Relaxed structures: HfMo2

In HfMo2, one Hf atom in 8 was replaced by Ti, Zr or Nb. All runs used one cell of 24 atoms, in which the atoms and the lattice relaxed.

Ti substituting for Hf in HfMo2 (Fd-3m), 1 in 8, relaxed in PBEsol (Quantum ESPRESSO):
{"group": "P-43m", "cell": {"a": 7.476}, "sites": [["Hf", "3c", 0, 0.5, 0.5], ["Hf", "4e", 0.2488, 0.2488, 0.7512], ["Mo", "4e", 0.3746, 0.3746, 0.3746], ["Mo", "12i", 0.1243, 0.1243, 0.3738], ["Ti", "1a", 0, 0, 0]]}

Zr substituting for Hf in HfMo2 (Fd-3m), 1 in 8, relaxed in PBEsol (Quantum ESPRESSO):
{"group": "P-43m", "cell": {"a": 7.5}, "sites": [["Hf", "3c", 0, 0.5, 0.5], ["Hf", "4e", 0.2501, 0.2501, 0.7499], ["Mo", "4e", 0.3752, 0.3752, 0.3752], ["Mo", "12i", 0.1253, 0.1253, 0.3755], ["Zr", "1a", 0, 0, 0]]}

Nb substituting for Hf in HfMo2 (Fd-3m), 1 in 8, relaxed in PBEsol (Quantum ESPRESSO):
{"group": "P-43m", "cell": {"a": 7.483}, "sites": [["Hf", "3c", 0, 0.5, 0.5], ["Hf", "4e", 0.2494, 0.2494, 0.7506], ["Mo", "4e", 0.3746, 0.3746, 0.3746], ["Mo", "12i", 0.1244, 0.1244, 0.3741], ["Nb", "1a", 0, 0, 0]]}
